Relaxed structures: BaPd2Ga

Biaxial strain was applied to BaPd2Ga in the (0001) plane. Positive strain is tensile. Indices refer to the conventional cell of the ordered crystal (R-3m). The atoms and the rest of the lattice relaxed, so that the only stress is the imposed one.

BaPd2Ga (R-3m), -0.5% biaxial strain in the (0001) plane, relaxed in r2SCAN (VASP) (doubtful):
{"group": "R-3m", "cell": {"a": 4.399, "c": 16.837}, "sites": [["Ba", "3a", 0, 0, 0], ["Ga", "3b", 0, 0, 0.5], ["Pd", "6c", 0, 0, 0.197]]}

BaPd2Ga (R-3m), -0.5% biaxial strain in the (0001) plane, relaxed in PBEsol (GPAW):
{"group": "R-3m", "cell": {"a": 4.362, "c": 16.66}, "sites": [["Ba", "3a", 0, 0, 0], ["Ga", "3b", 0, 0, 0.5], ["Pd", "6c", 0, 0, 0.1979]]}

BaPd2Ga (R-3m), -1% biaxial strain in the (0001) plane, relaxed in r2SCAN (VASP) (doubtful):
{"group": "R-3m", "cell": {"a": 4.377, "c": 16.915}, "sites": [["Ba", "3a", 0, 0, 0], ["Ga", "3b", 0, 0, 0.5], ["Pd", "6c", 0, 0, 0.1977]]}

BaPd2Ga (R-3m), -1% biaxial strain in the (0001) plane, relaxed in PBEsol (GPAW):
{"group": "R-3m", "cell": {"a": 4.34, "c": 16.734}, "sites": [["Ba", "3a", 0, 0, 0], ["Ga", "3b", 0, 0, 0.5], ["Pd", "6c", 0, 0, 0.1986]]}

BaPd2Ga (R-3m), -1.5% biaxial strain in the (0001) plane, relaxed in r2SCAN (VASP) (doubtful):
{"group": "R-3m", "cell": {"a": 4.355, "c": 16.995}, "sites": [["Ba", "3a", 0, 0, 0], ["Ga", "3b", 0, 0, 0.5], ["Pd", "6c", 0, 0, 0.1984]]}

BaPd2Ga (R-3m), -1.5% biaxial strain in the (0001) plane, relaxed in PBEsol (GPAW):
{"group": "R-3m", "cell": {"a": 4.318, "c": 16.811}, "sites": [["Ba", "3a", 0, 0, 0], ["Ga", "3b", 0, 0, 0.5], ["Pd", "6c", 0, 0, 0.1993]]}

BaPd2Ga (R-3m), -1.5% biaxial strain in the (0001) plane, other dimensions held, relaxed in r2SCAN (VASP) (doubtful):
{"group": "R-3m", "cell": {"a": 4.355, "c": 16.775}, "sites": [["Ba", "3a", 0, 0, 0], ["Ga", "3b", 0, 0, 0.5], ["Pd", "6c", 0, 0, 0.1986]]}

BaPd2Ga (R-3m), -1.5% biaxial strain in the (0001) plane, other dimensions held, relaxed in PBEsol (GPAW):
{"group": "R-3m", "cell": {"a": 4.318, "c": 16.588}, "sites": [["Ba", "3a", 0, 0, 0], ["Ga", "3b", 0, 0, 0.5], ["Pd", "6c", 0, 0, 0.1996]]}
